Relaxed structures: ScYAl2O6

Hydrostatic pressure was applied to ScYAl2O6. The atoms and the lattice relaxed at each pressure.

ScYAl2O6 (P-3m1), at 2.5 GPa, relaxed in PBE (Quantum ESPRESSO):
{"group": "P-3m1", "cell": {"a": 3.344, "c": 11.527}, "sites": [["Al", "2d", "1/3", "2/3", 0.2428], ["O", "2c", 0, 0, 0.2427], ["O", "2d", "1/3", "2/3", 0.0831], ["O", "2d", "1/3", "2/3", 0.4034], ["Sc", "1a", 0, 0, 0], ["Y", "1b", 0, 0, 0.5]]}

ScYAl2O6 (P-3m1), at 5 GPa, relaxed in PBE (Quantum ESPRESSO):
{"group": "P-3m1", "cell": {"a": 3.329, "c": 11.484}, "sites": [["Al", "2d", "1/3", "2/3", 0.2427], ["O", "2c", 0, 0, 0.2426], ["O", "2d", "1/3", "2/3", 0.083], ["O", "2d", "1/3", "2/3", 0.4033], ["Sc", "1a", 0, 0, 0], ["Y", "1b", 0, 0, 0.5]]}

ScYAl2O6 (P-3m1), at 10 GPa, relaxed in PBE (Quantum ESPRESSO):
{"group": "P-3m1", "cell": {"a": 3.302, "c": 11.404}, "sites": [["Al", "2d", "1/3", "2/3", 0.2426], ["O", "2c", 0, 0, 0.2425], ["O", "2d", "1/3", "2/3", 0.0829], ["O", "2d", "1/3", "2/3", 0.4031], ["Sc", "1a", 0, 0, 0], ["Y", "1b", 0, 0, 0.5]]}
